RuIrCuAl (F-43m)

RuIrCuAl was derived from RuAgCuAl (F-43m; itself made from Cu3Al by substitution) by replacing Ag by Ir.

VASP relaxed the cell in PBEsol, with PBE PAW potentials (Al, Cu, Ru_pv, Ir), a 500 eV cutoff, Gaussian smearing of 0.1 eV. A copy was also relaxed with the machine-learned potential PET-OMAD-S and LDA (GPAW).

Computing times, on virtual CPUs of a shared Intel Xeon server
Method | k-points | One run
PBEsol (VASP) | 11×11×11 | not given
LDA (GPAW) | 11×11×11 | 40 s on 2 CPUs
r2SCAN (VASP) | 11×11×11 | not given
PET-OMAD-S | n/a | under 1 s on 1 CPU
One run is the wall time to compute the 4-atom cell from scratch, at fixed geometry with those k-points, plus any analysis of its bands, orbitals and charges, which differs between methods.

The thermal expansion is from quasi-harmonic theory to first order, for the perfect crystal. Against 85 measured crystals, PBEsol's mean coefficient was typically 8% off in insulators and 12% in metals, mostly too low, and one time in ten a quarter off or more. The phonons were computed in supercells, with k-meshes of their own and a smearing of 0.3 eV. The learned potential's expansion is only a rough guide: typically 10% off PBEsol's, and at times a third or more. A metal's electrons add a small part, which the learned potential leaves out. The heat capacity is that of harmonic phonons and any free electrons at the static lattice, with the work of expansion. Against 97 measured crystals, PBEsol's heat capacity was typically 1.5% off, and one time in ten 5% or more.

Property | PBEsol | PET-OMAD-S | LDA
Formation energy (eV/atom) | −0.215 | −0.212 | −0.197
Volume per atom (Å³) | 12.96 | 12.92 | 12.67
Mean linear thermal expansion coefficient at 300 K (10⁻⁶/K) | 8.90 | 9.56 | n/a
Heat capacity at constant pressure at 300 K (J/(K·mol of atoms)) | 24.0 | 23.3 | n/a

It has no band gap in PBEsol, and the states at the Fermi level are mainly Ru d and Ir d.

At 0 K, PBEsol finds no imaginary vibration at the zone centre.

Cubic, F-43m (No. 216), with a = 5.919 Å
Al 4a (0, 0, 0)
Cu 4b (0, 0, 1/2)
Ru 4d (1/4, 1/4, 3/4)
Ir 4c (1/4, 1/4, 1/4)